Relaxed structures: Y6Ru4ZnCd

Hydrostatic pressure was applied to Y6Ru4ZnCd. The atoms and the lattice relaxed at each pressure.

Y6Ru4ZnCd (P4/mmm), at 1 GPa, relaxed in r2SCAN (VASP):
{"group": "P4/mmm", "cell": {"a": 3.423, "c": 42.909}, "sites": [["Cd", "2h", 0.5, 0.5, 0.1284], ["Ru", "2h", 0.5, 0.5, 0.0404], ["Ru", "2h", 0.5, 0.5, 0.2163], ["Ru", "2h", 0.5, 0.5, 0.2968], ["Ru", "2h", 0.5, 0.5, 0.4599], ["Y", "1a", 0, 0, 0], ["Y", "1b", 0, 0, 0.5], ["Y", "2g", 0, 0, 0.0775], ["Y", "2g", 0, 0, 0.1794], ["Y", "2g", 0, 0, 0.2569], ["Y", "2g", 0, 0, 0.3346], ["Y", "2g", 0, 0, 0.4223], ["Zn", "2h", 0.5, 0.5, 0.3784]]}

Y6Ru4ZnCd (P4/mmm), at 1 GPa, relaxed in PBEsol (VASP):
{"group": "P4/mmm", "cell": {"a": 3.379, "c": 42.477}, "sites": [["Cd", "2h", 0.5, 0.5, 0.1284], ["Ru", "2h", 0.5, 0.5, 0.0404], ["Ru", "2h", 0.5, 0.5, 0.2162], ["Ru", "2h", 0.5, 0.5, 0.2968], ["Ru", "2h", 0.5, 0.5, 0.4598], ["Y", "1a", 0, 0, 0], ["Y", "1b", 0, 0, 0.5], ["Y", "2g", 0, 0, 0.0776], ["Y", "2g", 0, 0, 0.1792], ["Y", "2g", 0, 0, 0.2568], ["Y", "2g", 0, 0, 0.3345], ["Y", "2g", 0, 0, 0.4223], ["Zn", "2h", 0.5, 0.5, 0.3784]]}

Y6Ru4ZnCd (P4/mmm), at 2 GPa, relaxed in r2SCAN (VASP):
{"group": "P4/mmm", "cell": {"a": 3.414, "c": 42.666}, "sites": [["Cd", "2h", 0.5, 0.5, 0.1283], ["Ru", "2h", 0.5, 0.5, 0.0405], ["Ru", "2h", 0.5, 0.5, 0.216], ["Ru", "2h", 0.5, 0.5, 0.2967], ["Ru", "2h", 0.5, 0.5, 0.4599], ["Y", "1a", 0, 0, 0], ["Y", "1b", 0, 0, 0.5], ["Y", "2g", 0, 0, 0.0777], ["Y", "2g", 0, 0, 0.1789], ["Y", "2g", 0, 0, 0.2567], ["Y", "2g", 0, 0, 0.3346], ["Y", "2g", 0, 0, 0.4221], ["Zn", "2h", 0.5, 0.5, 0.3784]]}

Y6Ru4ZnCd (P4/mmm), at 2 GPa, relaxed in PBEsol (VASP):
{"group": "P4/mmm", "cell": {"a": 3.371, "c": 42.234}, "sites": [["Cd", "2h", 0.5, 0.5, 0.1282], ["Ru", "2h", 0.5, 0.5, 0.0405], ["Ru", "2h", 0.5, 0.5, 0.2159], ["Ru", "2h", 0.5, 0.5, 0.2967], ["Ru", "2h", 0.5, 0.5, 0.4598], ["Y", "1a", 0, 0, 0], ["Y", "1b", 0, 0, 0.5], ["Y", "2g", 0, 0, 0.0779], ["Y", "2g", 0, 0, 0.1787], ["Y", "2g", 0, 0, 0.2565], ["Y", "2g", 0, 0, 0.3345], ["Y", "2g", 0, 0, 0.4221], ["Zn", "2h", 0.5, 0.5, 0.3783]]}

Y6Ru4ZnCd (P4/mmm), at 3 GPa, relaxed in r2SCAN (VASP):
{"group": "P4/mmm", "cell": {"a": 3.405, "c": 42.438}, "sites": [["Cd", "2h", 0.5, 0.5, 0.1282], ["Ru", "2h", 0.5, 0.5, 0.0406], ["Ru", "2h", 0.5, 0.5, 0.2157], ["Ru", "2h", 0.5, 0.5, 0.2964], ["Ru", "2h", 0.5, 0.5, 0.4598], ["Y", "1a", 0, 0, 0], ["Y", "1b", 0, 0, 0.5], ["Y", "2g", 0, 0, 0.078], ["Y", "2g", 0, 0, 0.1784], ["Y", "2g", 0, 0, 0.2564], ["Y", "2g", 0, 0, 0.3345], ["Y", "2g", 0, 0, 0.4219], ["Zn", "2h", 0.5, 0.5, 0.3781]]}

Y6Ru4ZnCd (P4/mmm), at 3 GPa, relaxed in PBEsol (VASP):
{"group": "P4/mmm", "cell": {"a": 3.363, "c": 42.019}, "sites": [["Cd", "2h", 0.5, 0.5, 0.1281], ["Ru", "2h", 0.5, 0.5, 0.0406], ["Ru", "2h", 0.5, 0.5, 0.2156], ["Ru", "2h", 0.5, 0.5, 0.2965], ["Ru", "2h", 0.5, 0.5, 0.4597], ["Y", "1a", 0, 0, 0], ["Y", "1b", 0, 0, 0.5], ["Y", "2g", 0, 0, 0.0781], ["Y", "2g", 0, 0, 0.1782], ["Y", "2g", 0, 0, 0.2563], ["Y", "2g", 0, 0, 0.3344], ["Y", "2g", 0, 0, 0.4218], ["Zn", "2h", 0.5, 0.5, 0.3782]]}
